Hexagonal Sc2MoB6 from first principles

Sc2MoB6 was built from Sc2NbB6 (P6/mmm) by replacing Nb by Mo.

Structure relaxed by r2SCAN in our DFT code. Relaxed separately: PBEsol (our DFT code) and the machine-learned potential PET-OMAD-S.

Computing times, on virtual CPUs of a shared AMD EPYC server
Method | k-points | One run
r2SCAN (our DFT code) | 7×7×9 | 20 s on 1 CPU
PBEsol (our DFT code) | 7×7×9 | 13 s on 1 CPU
OFR2 (VASP) | 7×7×9 | not given
r2SCAN+rVV10 (VASP) | 7×7×9 | not given
HSE06 (our DFT code) | 7×7×9 | 30 s on 4 CPUs
PET-OMAD-S | n/a | under 1 s on 1 CPU
PBEsol+DMFT (w2dynamics) | 16×12×12 | not given
One run is the wall time to compute the 9-atom cell from scratch, at fixed geometry with those k-points, plus any analysis of its bands, orbitals and charges, which differs between methods. DMFT's k-points and times are for primitive cells, which can have fewer atoms, and one run covers its bands and all the iterations of its loop.

The resistivity is only the part that phonons cause in a perfect, ordered crystal, by the Boltzmann equation with harmonic phonons and no thermal expansion. In tests, half of 74 compounds measured 1.1 to 2 times r2SCAN's value, or 1.2 to 2.1 times PBEsol's, in part from their defects. A quarter measured more, carbides often several times as much, and a few about a third less than was computed. The mean over directions is the inverse of the mean conductivity, and is near a polycrystal's value. The density of states is a broadened average over interpolated bands, and can be 20% or more from the value at the Fermi level itself.

data_Sc2MoB6
_symmetry_space_group_name_H-M 'P6/mmm'
_symmetry_Int_Tables_number 191
_cell_length_a 5.34
_cell_length_b 5.34
_cell_length_c 3.401
_cell_angle_alpha 90
_cell_angle_beta 90
_cell_angle_gamma 120
loop_
_atom_site_label
_atom_site_fract_x
_atom_site_fract_y
_atom_site_fract_z
B1 0 0.3295 0.5
Sc1 0.3333 0.6667 0
Mo1 0 0 0

Property | r2SCAN | PBEsol | PET-OMAD-S
Formation energy (eV/atom) | −0.847 | −0.862 | −0.843
Volume per atom (Å³) | 9.33 | 9.14 | 9.16
Resistivity from phonons at 300 K (mean over directions), in μΩ cm | 14.2 | 12.2 | n/a
Bulk modulus (GPa) | n/a | 242 | 212
Density of states at E_F (states/eV per atom) | 0.15 | 0.14 | n/a
Shear modulus (GPa) | n/a | 235 | 201

It has no band gap in r2SCAN, and the states at the Fermi level are mainly Mo d and Sc d. It has none in HSE06 either. Dynamical mean-field theory (PBEsol+DMFT in w2dynamics; U = 3.2 eV and J = 0.53 eV on Mo d) describes the paramagnet at 600 K. Such results depend on U and J. The paramagnet is a Fermi liquid. It has a mass enhancement of 1.1 and no large unscreened d moment.

At 0 K, r2SCAN finds no imaginary vibration in a supercell of 144 atoms.